Relaxed structures: GeSi2

In GeSi2, one Ge atom in 8 (next to 1 Ge and 3 Si) was replaced by Al, As or Bi. All runs used one cell of 24 atoms, in which the atoms and the lattice relaxed.

GeSi2 (P-1), relaxed in r2SCAN (VASP):
{"group": "P-1", "cell": {"a": 3.898, "b": 6.753, "c": 10.297, "alpha": 109.13, "beta": 100.9, "gamma": 90.0}, "sites": [["Ge", "2i", 0.2281, 0.5645, 0.4561], ["Ge", "2i", 0.4358, 0.4356, 0.8723], ["Si", "2i", 0.0625, 0.062, 0.1248], ["Si", "2i", 0.1037, 0.4325, 0.2067], ["Si", "2i", 0.2708, 0.9401, 0.5416], ["Si", "2i", 0.3949, 0.0576, 0.7901]]}

Al substituting for Ge (next to 1 Ge and 3 Si) in GeSi2 (P-1), 1 in 8, relaxed in r2SCAN (VASP):
24
Lattice="-2.2604 -3.9095 6.3887 2.2461 -3.8763 -6.3735 10.1646 1.965 0.0038" pbc="T T T"
Si 3.378 -3.896 -3.628
Ge 6.788 -1.942 -3.593
Ge 2.27 -5.826 -2.775
Ge 5.578 -3.881 -2.777
Al 2.247 -1.922 -2.761
Si 9.015 -1.917 -2.757
Si 2.249 -5.834 -0.355
Si 9.027 -5.823 -0.375
Si 5.629 -3.882 -0.379
Si 9.031 -1.934 -0.386
Si 5.644 0.01 -0.375
Si 2.273 -1.947 -0.329
Si 4.503 -5.827 0.393
Si 1.124 -3.874 0.409
Si 7.874 -3.877 0.376
Si 4.514 -1.933 0.402
Si 1.13 -0.003 0.394
Si 7.9 0.016 0.373
Si 1.144 -3.896 2.76
Ge 7.874 -3.903 2.779
Ge 4.58 -1.939 2.8
Ge 7.888 0.004 2.788
Ge 3.355 -3.872 3.609
Si 6.791 -1.95 3.633

Al substituting for Ge (next to 1 Ge and 3 Si) in GeSi2 (P-1), 1 in 8, relaxed in PBE (GPAW):
24
Lattice="-2.2798 -3.9459 6.4713 2.27 -3.9087 -6.4519 10.2354 1.9763 -0.0063" pbc="T T T"
Si 3.397 -3.92 -3.688
Ge 6.842 -1.957 -3.645
Ge 5.617 -3.918 -2.809
Al 2.285 -1.943 -2.777
Si 9.088 -1.934 -2.787
Si 2.268 -5.886 -0.356
Si 5.669 -3.919 -0.382
Si 9.098 -1.955 -0.398
Si 5.679 0.006 -0.381
Si 2.288 -1.965 -0.339
Si 4.539 -5.881 0.396
Si 1.137 -3.907 0.415
Si 7.934 -3.916 0.369
Si 4.545 -1.953 0.403
Si 1.141 -0.006 0.398
Si 7.955 0.011 0.365
Si 1.135 -3.943 2.778
Ge 7.941 -3.941 2.803
Ge 4.611 -1.962 2.826
Ge 7.936 -0.001 2.813
Ge 0.03 -1.971 3.647
Ge 3.365 -3.91 3.658
Si 6.842 -1.977 3.683
Si 6.826 -1.972 6.068

As substituting for Ge (next to 1 Ge and 3 Si) in GeSi2 (P-1), 1 in 8, relaxed in r2SCAN (VASP):
24
Lattice="-2.2444 -3.8836 6.3524 2.2367 -3.9212 -6.3782 10.0793 1.9612 0.0046" pbc="T T T"
Si 3.342 -3.903 -5.995
Si 3.375 -3.948 -3.645
Ge 6.752 -1.951 -3.608
Ge 2.239 -5.862 -2.781
Ge 5.584 -3.901 -2.776
As 2.275 -1.967 -2.78
Si 8.968 -1.963 -2.749
Si 2.24 -5.847 -0.38
Si 5.59 -3.899 -0.387
Si 8.949 -1.938 -0.402
Si 5.591 0.007 -0.377
Si 2.234 -1.942 -0.322
Si 7.844 -3.895 0.336
Si 4.485 -5.849 0.357
Si 1.103 -3.91 0.374
Si 4.492 -1.946 0.365
Si 7.836 0.009 0.361
Si 1.126 -3.856 2.727
Ge 7.769 -3.883 2.741
Ge 4.493 -1.946 2.758
Ge 7.806 0.017 2.762
Ge 3.332 -3.9 3.592
Si 6.724 -1.924 3.614
Si 6.709 -1.927 5.96

As substituting for Ge (next to 1 Ge and 3 Si) in GeSi2 (P-1), 1 in 8, relaxed in PBE (GPAW):
24
Lattice="-2.2689 -3.9232 6.4209 2.2582 -3.9597 -6.4471 10.1735 1.9845 0.0011" pbc="T T T"
Si 3.374 -3.94 -6.061
Si 3.404 -3.985 -3.693
Ge 6.819 -1.968 -3.65
Ge 2.261 -5.92 -2.809
Ge 5.634 -3.937 -2.808
As 2.3 -1.987 -2.808
Si 9.054 -1.978 -2.772
Si 2.26 -5.905 -0.378
Si 5.64 -3.935 -0.392
Si 9.032 -1.954 -0.408
Si 5.641 0.008 -0.38
Si 2.255 -1.96 -0.322
Si 7.915 -3.93 0.33
Si 4.527 -5.905 0.357
Si 1.112 -3.949 0.378
Si 4.535 -1.964 0.364
Si 7.908 0.013 0.356
Si 1.131 -3.898 2.75
Ge 7.837 -3.918 2.765
Ge 4.532 -1.965 2.784
Ge 7.873 0.02 2.788
Ge 3.358 -3.94 3.63
Si 6.783 -1.94 3.658
Si 6.769 -1.943 6.022

Bi substituting for Ge (next to 1 Ge and 3 Si) in GeSi2 (P-1), 1 in 8, relaxed in r2SCAN (VASP):
24
Lattice="-2.2636 -3.9169 6.4154 2.254 -3.9497 -6.4389 10.1793 1.9791 0.0103" pbc="T T T"
Si 3.374 -3.93 -6.054
Si 3.475 -4.109 -3.735
Ge 6.784 -1.981 -3.642
Ge 2.255 -5.91 -2.803
Ge 5.637 -3.954 -2.806
Bi 2.272 -1.984 -2.802
Si 9.006 -1.999 -2.774
Si 2.27 -5.889 -0.38
Si 5.625 -3.929 -0.408
Si 9.034 -1.948 -0.405
Si 5.648 0.012 -0.378
Si 2.275 -1.957 -0.157
Si 7.889 -3.923 0.306
Si 4.528 -5.894 0.365
Si 1.113 -3.937 0.382
Si 4.567 -1.957 0.418
Si 7.912 0.011 0.367
Ge 7.662 -3.922 2.703
Si 1.228 -3.762 2.709
Ge 4.592 -1.939 2.82
Ge 7.894 0.023 2.789
Ge 3.415 -3.903 3.632
Si 6.799 -1.921 3.667
Si 6.783 -1.946 6.028

Bi substituting for Ge (next to 1 Ge and 3 Si) in GeSi2 (P-1), 1 in 8, relaxed in PBE (GPAW):
24
Lattice="-2.2893 -3.955 6.4813 2.278 -3.9913 -6.5075 10.2774 2.0014 0.006" pbc="T T T"
Si 3.41 -3.972 -6.12
Si 3.507 -4.151 -3.782
Ge 6.852 -2 -3.684
Ge 2.274 -5.97 -2.832
Ge 5.691 -3.993 -2.839
Bi 2.299 -2.004 -2.831
Si 9.093 -2.021 -2.799
Si 2.294 -5.948 -0.378
Si 5.678 -3.968 -0.413
Si 9.121 -1.966 -0.414
Si 5.701 0.014 -0.381
Si 2.298 -1.977 -0.156
Si 7.965 -3.962 0.296
Si 4.575 -5.952 0.363
Si 1.124 -3.975 0.383
Si 4.612 -1.976 0.415
Si 7.987 0.014 0.36
Ge 7.733 -3.96 2.726
Si 1.234 -3.798 2.728
Ge 4.635 -1.958 2.844
Ge 7.962 0.026 2.812
Ge 3.441 -3.941 3.666
Si 6.862 -1.937 3.708
Si 6.845 -1.963 6.086
